Computed properties of CsCd2BO3Cl2 (R32)

CsCd2BO3Cl2 was built from CsZn2BO3Cl2 (R32) by replacing Zn by Cd.

Structure relaxed by PBEsol in the program Quantum ESPRESSO. Also run on that structure: the hybrid HSE06 (Quantum ESPRESSO). Relaxed separately: the machine-learned potential SevenNet-l3i5 and r2SCAN (VASP).

Computing times, on virtual CPUs of a shared Intel Xeon server
Method | k-points | One run
PBEsol (Quantum ESPRESSO) | 6×6×6 | 2.7 min on 4 CPUs
r2SCAN (VASP) | 6×6×6 | not given
mBEEF (VASP) | 6×6×6 | not given
HSE06 (Quantum ESPRESSO) | 3×3×3 | 14 min on 16 CPUs
r2SCANh (VASP) | 3×3×3 | not given
SevenNet-l3i5 | n/a | under 1 s on 1 CPU
One run is the wall time to compute the 9-atom cell from scratch, at fixed geometry with those k-points, plus any analysis of its bands, orbitals and charges, which differs between methods. Semilocal runs correct the energies, forces and stresses of r2SCANh (VASP) for a coarse k-mesh, and a single run's time leaves them out.

The crystal is trigonal (R32). Its primitive cell in POSCAR format:
CsCd2BO3Cl2
1.0
5.2839 0 0
-2.642 -4.576 0
0 3.0507 -9.815
B O Cl Cd Cs
1 3 2 2 1
Direct
0.5 0 0.5
0.7613 0 0.5
0.2387 0.7387 0.5
0.5 0.2613 0.5
0.7201 0.4402 0.1604
0.2799 0.5598 0.8396
0.803 0.606 0.4091
0.197 0.394 0.5909
0 0 0

Cs has 6 Cl at 3.43 Å; Cd has 1 Cl at 2.44 and 3 O at 2.17 Å; B has 3 O at 1.38 Å.

Property | PBEsol | HSE06 | SevenNet-l3i5 | r2SCAN
Band gap (eV) | 2.61 | 4.10 | n/a | 3.05
Formation energy (eV/atom) | −1.708 | n/a | −1.717 | −1.880
Volume per atom (Å³) | 26.37 | n/a | 28.52 | 27.11
Bulk modulus (GPa) | 24 | n/a | 21 | 25
Shear modulus (GPa) | 8 | n/a | 8 | 8
Debye temperature from elasticity (K) | 174 | n/a | 177 | 169

In PBEsol the gap is indirect; the valence edge is mainly O p.

At 0 K, PBEsol finds no imaginary vibration at the zone centre.